Relaxed structures: Mn2PI

In Mn2PI, every Mn atom was replaced by Fe or Ni. Each began in the structure of Mn2PI, and the atoms and the lattice relaxed within its symmetry.

Fe2PI (R-3m), spin-polarized, unstable to distortion according to a learned potential, relaxed in PBE (VASP):
{"group": "R-3m", "cell": {"a": 3.689, "c": 17.811}, "sites": [["Fe", "6c", 0, 0, 0.287], ["I", "3b", 0, 0, 0.5], ["P", "3a", 0, 0, 0]]}

Ni2PI (R-3m), unstable to distortion according to a learned potential, relaxed in PBE (VASP):
{"group": "R-3m", "cell": {"a": 3.66, "c": 17.13}, "sites": [["I", "3b", 0, 0, 0.5], ["Ni", "6c", 0, 0, 0.2819], ["P", "3a", 0, 0, 0]]}

Fe2PI (R3m), held on the lattice of Mn2PI, spin-polarized, relaxed in PBE (VASP) (doubtful):
{"group": "R3m", "cell": {"a": 3.836, "c": 19.045}, "sites": [["Fe", "3a", 0, 0, 0.2855], ["Fe", "3a", 0, 0, 0.664], ["I", "3a", 0, 0, 0.5276], ["P", "3a", 0, 0, 0.0228]]}
